Relaxed structures: SnGeO2

The Ge and Sn atoms of SnGeO2 were arranged in different patterns on the sites that they share. All patterns used one cell of 16 atoms with 8 of these sites, and the atoms and the lattice relaxed.

SnGeO2 (P4/nmm), relaxed in vdW-DF-C09 (SIESTA):
{"group": "P4/nmm", "origin": 2, "cell": {"a": 3.75, "c": 9.009}, "sites": [["Ge", "2c", 0.25, 0.25, 0.111], ["O", "2a", 0.25, 0.75, 0], ["O", "2b", 0.25, 0.75, 0.5], ["Sn", "2c", 0.25, 0.25, 0.6347]]}

SnGeO2 (Imma), relaxed in r2SCAN+rVV10 (VASP):
{"group": "Imma", "cell": {"a": 5.176, "b": 5.202, "c": 18.395}, "sites": [["Ge", "4e", 0, 0.25, 0.6788], ["Ge", "4e", 0, 0.25, 0.9278], ["O", "16j", 0.2497, 0.0093, 0.8746], ["Sn", "4e", 0, 0.25, 0.1911], ["Sn", "4e", 0, 0.25, 0.4404]]}

SnGeO2 (Imma), relaxed in rev-vdW-DF2 (VASP):
{"group": "Imma", "cell": {"a": 5.247, "b": 5.271, "c": 18.759}, "sites": [["Ge", "4e", 0, 0.25, 0.0723], ["Ge", "4e", 0, 0.25, 0.3216], ["O", "16j", 0.2499, 0.009, 0.1253], ["Sn", "4e", 0, 0.25, 0.5606], ["Sn", "4e", 0, 0.25, 0.8101]]}

SnGeO2 (Imma), relaxed in vdW-DF-C09 (SIESTA):
{"group": "Imma", "cell": {"a": 5.274, "b": 5.298, "c": 18.315}, "sites": [["Ge", "4e", 0, 0.25, 0.0704], ["Ge", "4e", 0, 0.25, 0.3196], ["O", "16j", 0.2498, 0.009, 0.1253], ["Sn", "4e", 0, 0.25, 0.5584], ["Sn", "4e", 0, 0.25, 0.808]]}

SnGeO2 (P4mm), relaxed in vdW-DF-C09 (SIESTA):
{"group": "P4mm", "cell": {"a": 3.744, "c": 4.506}, "sites": [["Ge", "1b", 0.5, 0.5, 0.2333], ["O", "2c", 0, 0.5, 0.0139], ["Sn", "1a", 0, 0, 0.739]]}

SnGeO2 (I4mm), unstable to distortion according to a learned potential, relaxed in r2SCAN+rVV10 (VASP):
{"group": "I4mm", "cell": {"a": 5.199, "c": 18.275}, "sites": [["Ge", "2a", 0, 0, 0.2997], ["Ge", "2a", 0, 0, 0.5575], ["Ge", "4b", 0, 0.5, 0.1923], ["O", "8c", 0.2451, 0.2451, 0.5036], ["O", "8c", 0.2458, 0.2458, 0.2464], ["Sn", "2a", 0, 0, 0.0697], ["Sn", "2a", 0, 0, 0.8122], ["Sn", "4b", 0, 0.5, 0.4383]]}

SnGeO2 (I4mm), unstable to distortion according to a learned potential, relaxed in rev-vdW-DF2 (VASP):
{"group": "I4mm", "cell": {"a": 5.267, "c": 18.626}, "sites": [["Ge", "2a", 0, 0, 0.2995], ["Ge", "2a", 0, 0, 0.5572], ["Ge", "4b", 0, 0.5, 0.1928], ["O", "8c", 0.2454, 0.2454, 0.5036], ["O", "8c", 0.2457, 0.2457, 0.2463], ["Sn", "2a", 0, 0, 0.0688], ["Sn", "2a", 0, 0, 0.8111], ["Sn", "4b", 0, 0.5, 0.4391]]}

SnGeO2 (I4mm), unstable to distortion according to a learned potential, relaxed in vdW-DF-C09 (SIESTA):
{"group": "I4mm", "cell": {"a": 5.296, "c": 18.178}, "sites": [["Ge", "2a", 0, 0, 0.3009], ["Ge", "2a", 0, 0, 0.5599], ["Ge", "4b", 0, 0.5, 0.1901], ["O", "8c", 0.2453, 0.2453, 0.5043], ["O", "8c", 0.2457, 0.2457, 0.2456], ["Sn", "2a", 0, 0, 0.0717], ["Sn", "2a", 0, 0, 0.8124], ["Sn", "4b", 0, 0.5, 0.4375]]}
